Monoclinic K6Mn2O7 from first principles

The starting structure is that of K6Co2O7 (P21/c), with Co replaced by Mn.

VASP relaxed the atoms and the lattice in PBE+U, with PBE PAW potentials (O, K_sv, Mn_pv), a 520 eV cutoff, Gaussian smearing of 0.05 eV, U = 3.9 eV on Mn d and 4×3×3 k-points along the computed cell's own vectors. r2SCAN was run once at that geometry, with no U, from the same starting spins. The spins are collinear and spin–orbit coupling is left out, so no moment has an orbital part. An atom's moment is the part within a sphere round it, so the atoms' moments needn't add up to the cell's. In a test, such moments on V to Ni lay typically 0.2 to 0.4 μB from measured ordered moments. In a test, a search of spin orders like the one below ended with antiparallel spins for three in four known antiferromagnets, and with parallel ones for seven in eight ferromagnets.

Computing times, on virtual CPUs of a shared Intel Xeon server
Method | k-points | Work | Runs | Total CPU time
PBE+U (VASP) | 4×3×3 | 1 cell of 30 atoms, relaxed | 10 | 13 h
r2SCAN (VASP) | 4×3×3 | 1 cell of 30 atoms, fixed geometry | 1 | 2.5 h
A total includes any relaxation, mostly from another method's geometry, and further runs for band edges, spin states, other properties or references, whose cells and meshes can differ.

The PBE+U formation energy is against the pure elements, each relaxed by the same method but with no U on Mn. It includes the fitted corrections of Wang et al. (2021) that the Materials Project uses: −0.687 eV for each O and −1.668 eV for each Mn. In a test on known compounds, such values lay typically 0.05 eV per atom from measured enthalpies, and over 0.18 in one case of ten. It doesn't show whether the crystal is stable against other compounds.

The crystal is monoclinic (P21/c). Its 30-atom cell in JSON:
{"lattice_angstrom": [[6.6167, 0.0, 0.0928], [0.0, 9.1956, 0.0], [-6.1038, 0.0, 9.3248]], "species": ["O", "O", "O", "O", "O", "O", "O", "O", "O", "O", "O", "O", "O", "O", "K", "K", "K", "K", "K", "K", "K", "K", "K", "K", "K", "K", "Mn", "Mn", "Mn", "Mn"], "fractional": [[0.5, 0.5, 0.5], [0.5, 0.0, 0.0], [0.9773, 0.6664, 0.6584], [0.0227, 0.1664, 0.8416], [0.4975, 0.2954, 0.9285], [0.5025, 0.7954, 0.5715], [0.5025, 0.7046, 0.0715], [0.4975, 0.2046, 0.4285], [0.2338, 0.396, 0.1832], [0.7662, 0.896, 0.3168], [0.7662, 0.604, 0.8168], [0.2338, 0.104, 0.6832], [0.9773, 0.8336, 0.1584], [0.0227, 0.3336, 0.3416], [0.4182, 0.7996, 0.7894], [0.5818, 0.2996, 0.7106], [0.9306, 0.3484, 0.563], [0.0694, 0.8484, 0.937], [0.0694, 0.6516, 0.437], [0.9306, 0.1516, 0.063], [0.1996, 0.4795, 0.9416], [0.8004, 0.9795, 0.5584], [0.8004, 0.5205, 0.0584], [0.1996, 0.0205, 0.4416], [0.5818, 0.2004, 0.2106], [0.4182, 0.7004, 0.2894], [0.3033, 0.3552, 0.3573], [0.6967, 0.8552, 0.1427], [0.6967, 0.6448, 0.6427], [0.3033, 0.1448, 0.8573]]}

Spin moments in μB, in the same order of atoms:
PBE+U: 0.00 0.00 0.03 −0.03 −0.04 0.04 0.04 −0.04 −0.02 0.02 0.02 −0.02 0.03 −0.03 0.00 0.00 0.00 0.00 0.00 0.00 0.00 0.00 0.00 0.00 0.00 0.00 2.86 −2.86 −2.86 2.86
r2SCAN: 0.00 0.00 −0.02 0.02 0.02 −0.02 −0.02 0.02 0.03 −0.03 −0.03 0.03 −0.02 0.02 0.00 0.00 0.00 0.00 0.00 0.00 0.00 0.00 0.00 0.00 0.00 0.00 2.60 −2.60 −2.60 2.60

Property | Method and value
Net spin moment of the 30-atom cell | PBE+U gives 0.00 μB, r2SCAN gives 0.00 μB
Formation energy | PBE+U gives −1.766 eV/atom
Volume | PBE+U gives 19.09 Å³ per atom

In PBE+U the state given has antiparallel spins that cancel, and a gap at the computed k-points. Its spins started with sizes of 5 μB on Mn. The crystal was first relaxed from a start with parallel spins, and two other patterns of signs were then tried at that geometry. The lower lay 8 meV per atom of Mn below the first state, so it was relaxed in its turn and is the one given. The first had parallel spins, with a net moment of 12.00 μB for this cell. So small a difference leaves the true order open. The relaxation kept the symmetry of the atoms and their starting spins. Any distortions of under 0.02 Å were then averaged out.